Relaxed structures: Mg10AlAs

In Mg10AlAs, every Al atom was replaced by Zn, Ga or Tl. Each began in the structure of Mg10AlAs, and the atoms and the lattice relaxed within its symmetry.

Mg10TlAs (Amm2), held on the lattice of Mg10AlAs, relaxed in PBEsol (VASP):
{"group": "Amm2", "cell": {"a": 10.178, "b": 3.185, "c": 15.7}, "sites": [["As", "2b", 0.5, 0, 0.2248], ["Mg", "2a", 0, 0, 0.5555], ["Mg", "2a", 0, 0, 0.8871], ["Mg", "2b", 0.5, 0, 0.5549], ["Mg", "2b", 0.5, 0, 0.8785], ["Mg", "4c", 0.2492, 0, 0.3349], ["Mg", "4c", 0.2528, 0, 0.0006], ["Mg", "4c", 0.2614, 0, 0.6707], ["Tl", "2a", 0, 0, 0.2202]]}
